Relaxed structures: Sn4AsTe2S

One point defect at a time was put into Sn4AsTe2S: Sn vacancy (next to 1 As, 2 S and 3 Te); S-on-Te antisite (site 1 of 2); Sn interstitial. The perfect cell has 32 atoms. Its lattice was held, and the atoms relaxed.

Sn4AsTe2S (P2/m), relaxed in r2SCAN:
{"group": "P2/m", "cell": {"a": 7.394, "b": 4.269, "c": 7.458, "beta": 109.28}, "sites": [["As", "1a", 0, 0, 0], ["S", "1e", 0.5, 0.5, 0], ["Sn", "2m", 0.2583, 0, 0.776], ["Sn", "2n", 0.238, 0.5, 0.2224], ["Te", "1f", 0, 0.5, 0.5], ["Te", "1g", 0.5, 0, 0.5]]}

Sn4AsTe2S (P2/m), relaxed in PBEsol:
{"group": "P2/m", "cell": {"a": 7.31, "b": 4.226, "c": 7.38, "beta": 109.29}, "sites": [["As", "1a", 0, 0, 0], ["S", "1e", 0.5, 0.5, 0], ["Sn", "2m", 0.2594, 0, 0.7769], ["Sn", "2n", 0.2392, 0.5, 0.2219], ["Te", "1f", 0, 0.5, 0.5], ["Te", "1g", 0.5, 0, 0.5]]}

Sn4AsTe2S (P2/m), relaxed in r2SCAN+rVV10:
{"group": "P2/m", "cell": {"a": 7.351, "b": 4.247, "c": 7.418, "beta": 109.31}, "sites": [["As", "1a", 0, 0, 0], ["S", "1e", 0.5, 0.5, 0], ["Sn", "2m", 0.2585, 0, 0.7762], ["Sn", "2n", 0.2384, 0.5, 0.2225], ["Te", "1f", 0, 0.5, 0.5], ["Te", "1g", 0.5, 0, 0.5]]}

A neutral Sn vacancy (next to 1 As, 2 S and 3 Te) in Sn4AsTe2S (P2/m), 32-atom cell, relaxed in r2SCAN:
31
Lattice="4.9292 0 7.0418 -7.3944 8.5377 -0.0027 -7.3944 -8.5377 -0.0027" pbc="T T T"
As -7.478 0 0.03
S -3.766 -2.404 0.098
S -3.766 2.404 0.098
Sn -6.076 -2.133 1.441
Sn -6.076 2.133 1.441
Sn -6.071 -6.427 1.544
Sn -6.071 6.427 1.544
Sn -9.816 -4.376 1.646
Sn -2.39 0 1.644
Sn -9.816 4.376 1.646
Sn -9.787 0 1.661
Te -4.977 -4.262 3.509
Te -8.662 -2.078 3.525
Te -1.286 -2.091 3.493
Te -4.992 0 3.498
Te -8.662 2.078 3.525
Te -1.286 2.091 3.493
Te -4.977 4.262 3.509
Te 2.271 0 3.592
Sn -3.61 -6.467 5.351
Sn -3.534 -2.092 5.424
Sn -3.534 2.092 5.424
Sn -3.61 6.467 5.351
Sn -7.39 0 5.457
Sn 0.066 -4.308 5.558
Sn 0.066 4.308 5.558
As -2.508 -4.279 7.001
S -6.338 -2.187 7.031
As 4.885 0 7.038
S -6.338 2.187 7.031
As -2.508 4.279 7.001

A neutral Sn vacancy (next to 1 As, 2 S and 3 Te) in Sn4AsTe2S (P2/m), 32-atom cell, relaxed in PBEsol:
31
Lattice="4.871 0 6.9662 -7.3097 8.451 -0.0009 -7.3097 -8.451 -0.0009" pbc="T T T"
S -11.045 -2.12 0.01
As -7.432 0 0.034
S -11.045 2.12 0.01
S -3.641 -2.28 0.071
S -3.641 2.28 0.071
Sn -6.051 -2.086 1.44
Sn -6.051 2.086 1.44
Sn -6.031 -6.358 1.522
Sn -6.031 6.358 1.522
Sn -9.701 -4.335 1.627
Sn -9.758 0 1.632
Sn -2.438 0 1.552
Sn -9.701 4.335 1.627
Te -4.91 -4.209 3.464
Te -8.531 -2.081 3.494
Te -1.233 -2.06 3.485
Te -4.901 0 3.472
Te 2.271 0 3.545
Te -8.531 2.081 3.494
Te -1.233 2.06 3.485
Te -4.91 4.209 3.464
Sn -3.627 -6.374 5.332
Sn -3.627 6.374 5.332
Sn 0.036 -4.224 5.447
Sn -3.566 -2.092 5.383
Sn -7.299 0 5.425
Sn -3.566 2.092 5.383
Sn 0.036 4.224 5.447
As -2.454 -4.239 6.942
As -2.454 4.239 6.942
As 4.838 0 6.961

A neutral Sn vacancy (next to 1 As, 2 S and 3 Te) in Sn4AsTe2S (P2/m), 32-atom cell, relaxed in r2SCAN+rVV10:
31
Lattice="4.8982 0 7.0004 -7.3513 8.493 -0.0002 -7.3513 -8.493 -0.0002" pbc="T T T"
S -11.172 -2.174 0
As -7.436 0 0.024
S -11.172 2.174 0
S -3.723 -2.354 0.082
S -3.723 2.354 0.082
Sn -6.061 -2.109 1.438
Sn -6.061 2.109 1.438
Sn -6.043 -6.392 1.536
Sn -6.043 6.392 1.536
Sn -9.756 -4.358 1.639
Sn -9.749 0 1.645
Sn -2.398 0 1.612
Sn -9.756 4.358 1.639
Te -4.945 -4.237 3.489
Te -8.604 -2.076 3.51
Te -1.265 -2.071 3.49
Te -4.952 0 3.484
Te -8.604 2.076 3.51
Te -1.265 2.071 3.49
Te -4.945 4.237 3.489
Te 2.255 0 3.587
Sn -3.615 -6.425 5.333
Sn -3.615 6.425 5.333
Sn -3.541 -2.091 5.395
Sn -7.345 0 5.434
Sn -3.541 2.091 5.395
Sn 0.057 -4.264 5.508
Sn 0.057 4.264 5.508
As -2.485 -4.26 6.97
As 4.861 0 6.997
As -2.485 4.26 6.97

A neutral S-on-Te antisite (site 1 of 2) in Sn4AsTe2S (P2/m), 32-atom cell, relaxed in r2SCAN:
{"group": "C2/m", "cell": {"a": 14.789, "b": 17.075, "c": 8.596, "beta": 125.01}, "sites": [["As", "8j", 0.2486, 0.3756, 0.9964], ["S", "2a", 0, 0, 0], ["S", "2b", 0, 0.5, 0], ["S", "2d", 0, 0.5, 0.5], ["S", "4g", 0, 0.2609, 0], ["Sn", "4i", 0.2331, 0.5, 0.7508], ["Sn", "4i", 0.2397, 0.5, 0.2197], ["Sn", "8j", 0.0068, 0.3777, 0.7665], ["Sn", "8j", 0.0106, 0.1225, 0.7817], ["Sn", "8j", 0.241, 0.2513, 0.2202], ["Te", "2c", 0, 0, 0.5], ["Te", "4h", 0, 0.2488, 0.5], ["Te", "8j", 0.2489, 0.1248, 0.4975]]}

A neutral S-on-Te antisite (site 1 of 2) in Sn4AsTe2S (P2/m), 32-atom cell, relaxed in PBEsol:
{"group": "C2/m", "cell": {"a": 14.619, "b": 16.902, "c": 8.5, "beta": 124.97}, "sites": [["As", "8j", 0.2492, 0.3756, 0.9974], ["S", "2a", 0, 0, 0], ["S", "2b", 0, 0.5, 0], ["S", "2d", 0, 0.5, 0.5], ["S", "4g", 0, 0.2599, 0], ["Sn", "4i", 0.2404, 0.5, 0.7578], ["Sn", "4i", 0.2405, 0.5, 0.2209], ["Sn", "8j", 0.0073, 0.38, 0.7641], ["Sn", "8j", 0.0098, 0.1243, 0.7822], ["Sn", "8j", 0.2395, 0.2511, 0.2189], ["Te", "2c", 0, 0, 0.5], ["Te", "4h", 0, 0.2492, 0.5], ["Te", "8j", 0.249, 0.125, 0.4981]]}

A neutral S-on-Te antisite (site 1 of 2) in Sn4AsTe2S (P2/m), 32-atom cell, relaxed in r2SCAN+rVV10:
{"group": "C2/m", "cell": {"a": 14.703, "b": 16.986, "c": 8.544, "beta": 124.98}, "sites": [["As", "8j", 0.2489, 0.3755, 0.9968], ["S", "2a", 0, 0, 0], ["S", "2b", 0, 0.5, 0], ["S", "2d", 0, 0.5, 0.5], ["S", "4g", 0, 0.2604, 0], ["Sn", "4i", 0.237, 0.5, 0.7546], ["Sn", "4i", 0.2404, 0.5, 0.2206], ["Sn", "8j", 0.0071, 0.3788, 0.7653], ["Sn", "8j", 0.0103, 0.1234, 0.7815], ["Sn", "8j", 0.2405, 0.2512, 0.2201], ["Te", "2c", 0, 0, 0.5], ["Te", "4h", 0, 0.2491, 0.5], ["Te", "8j", 0.2491, 0.1248, 0.4978]]}

A neutral Sn interstitial in Sn4AsTe2S (P2/m), 32-atom cell, relaxed in r2SCAN:
33
Lattice="4.9292 0 7.0418 -7.3944 8.5377 -0.0027 -7.3944 -8.5377 -0.0027" pbc="T T T"
S -3.729 -2.134 0.041
As -0.028 0.036 0.028
As -7.423 4.233 0.025
As -7.396 -4.273 0.07
As -7.396 0.004 0.07
S -3.641 2.074 0.181
S -11.035 2.195 0.179
Sn -6.652 6.403 1.422
Sn -9.647 -4.632 1.536
Sn -9.647 0.363 1.536
Sn -6.124 -6.427 1.587
Sn -6.235 -2.134 1.607
Sn -2.488 -0.002 1.583
Sn -6.124 2.158 1.587
Sn -9.882 4.271 1.58
Sn -11.216 -2.134 1.972
Te -4.92 -4.252 3.545
Te -4.92 -0.017 3.545
Te -1.154 -2.134 3.612
Te -1.242 2.045 3.56
Te -8.636 2.224 3.557
Te -8.542 -2.134 3.678
Te 2.391 0.137 3.73
Te -5.003 4.131 3.727
Sn -3.668 -6.316 5.407
Sn -3.663 -2.134 5.445
Sn -7.419 0.018 5.415
Sn -3.668 2.047 5.407
Sn -0.024 4.251 5.418
Sn 0.055 -4.202 5.522
Sn 0.055 -0.067 5.522
Sn -3.714 6.403 5.553
S -6.112 -2.134 6.438

A neutral Sn interstitial in Sn4AsTe2S (P2/m), 32-atom cell, relaxed in PBEsol:
33
Lattice="4.871 0 6.9662 -7.3097 8.451 -0.0009 -7.3097 -8.451 -0.0009" pbc="T T T"
As -7.3 -4.212 0.046
S -3.655 -2.113 0.046
As -7.3 -0.013 0.046
S -3.627 2.058 0.124
S -10.937 2.168 0.123
Sn -6.566 6.338 1.416
Sn -9.538 -4.59 1.546
Sn -9.538 0.365 1.546
Sn -6.067 -6.349 1.571
Sn -6.126 -2.113 1.593
Sn -2.454 -0.028 1.577
Sn -6.067 2.124 1.571
Sn -9.764 4.254 1.576
Sn -11.059 -2.113 1.997
Te -4.87 -4.206 3.493
Te -4.87 -0.02 3.493
Te -1.217 1.993 3.538
Te -8.527 2.233 3.537
Te -8.419 -2.113 3.614
Te -1.173 -2.113 3.572
Te 2.364 0.15 3.653
Te -4.946 4.076 3.652
Sn -3.654 -6.248 5.385
Sn -3.634 -2.113 5.399
Sn -7.329 0.064 5.386
Sn -3.654 2.023 5.385
Sn -0.019 4.162 5.387
Sn 0.06 -4.171 5.5
Sn 0.06 -0.054 5.5
Sn -3.668 6.338 5.479
S -6.08 -2.113 6.389
As -2.464 -8.395 6.961
As -2.464 4.169 6.961

A neutral Sn interstitial in Sn4AsTe2S (P2/m), 32-atom cell, relaxed in r2SCAN+rVV10:
33
Lattice="4.8982 0 7.0004 -7.3513 8.493 -0.0002 -7.3513 -8.493 -0.0002" pbc="T T T"
S -3.699 -2.123 0.048
As -0.026 0.042 0.017
As -7.377 4.205 0.017
As -7.352 -4.244 0.068
As -7.352 -0.002 0.068
S -3.631 2.065 0.164
S -10.983 2.182 0.164
Sn -6.608 6.37 1.417
Sn -9.594 -4.603 1.543
Sn -9.594 0.357 1.543
Sn -6.093 -6.392 1.585
Sn -6.186 -2.123 1.605
Sn -2.473 -0.015 1.58
Sn -6.093 2.146 1.585
Sn -9.824 4.261 1.58
Sn -11.143 -2.123 1.952
Te -4.892 -4.23 3.52
Te -4.892 -0.017 3.52
Te -1.234 2.023 3.547
Te -8.585 2.223 3.547
Te -1.155 -2.123 3.588
Te -8.489 -2.123 3.652
Te 2.376 0.137 3.699
Te -4.975 4.11 3.699
Sn -3.658 -6.284 5.392
Sn -3.635 -2.123 5.417
Sn -7.376 0.036 5.395
Sn -3.658 2.037 5.392
Sn -0.025 4.211 5.395
Sn 0.052 -4.19 5.505
Sn 0.052 -0.056 5.505
Sn -3.693 6.37 5.509
S -6.081 -2.123 6.389
